Nb4BCP2 (P-3m1)

This crystal was built from Nb4BCS2 (P-3m1; itself made from Nb2SC by substitution) by replacing S by P.

GPAW relaxed the cell in PBEsol, with GPAW's PBE PAW data sets, plane waves to 800 eV, Gaussian smearing of 0.1 eV. A copy was also relaxed with the machine-learned potential SevenNet-0.

Computing times, on virtual CPUs of a shared server
Method | k-points | One run
PBEsol (GPAW) | 13×13×3 | 2.2 min on 6 CPUs
SevenNet-0 | n/a | 1.4 s on 1 CPU
One run is the wall time to compute the 8-atom cell from scratch, at fixed geometry with those k-points, plus any analysis of its bands, orbitals and charges, which differs between methods.

The density of states is a broadened average over interpolated bands, and can be 20% or more from the value at the Fermi level itself. The formation energy's elemental references include diamond-cubic C and orthorhombic P.

Method | Formation energy (eV/atom) | Volume per atom (Å³) | Bulk modulus (GPa) | Density of states at E_F (states/eV per atom)
PBEsol | −0.922 | 13.55 | n/a | 0.26
SevenNet-0 | −0.852 | 14.22 | 202 | n/a

It has no band gap in PBEsol, and the states at the Fermi level are mainly Nb d.

At 0 K, SevenNet-0 finds no imaginary vibration in a supercell of 32 atoms.

The crystal is trigonal (P-3m1). Its primitive cell in POSCAR format:
Nb4BCP2
1.0
3.2914 0 0
-1.6457 2.8504 0
0 0 11.55
B C P Nb
1 1 2 4
Direct
0 0 0.5
0 0 0
0.3333 0.6667 0.7519
0.6667 0.3333 0.2481
0.6667 0.3333 0.9014
0.3333 0.6667 0.3935
0.3333 0.6667 0.0986
0.6667 0.3333 0.6065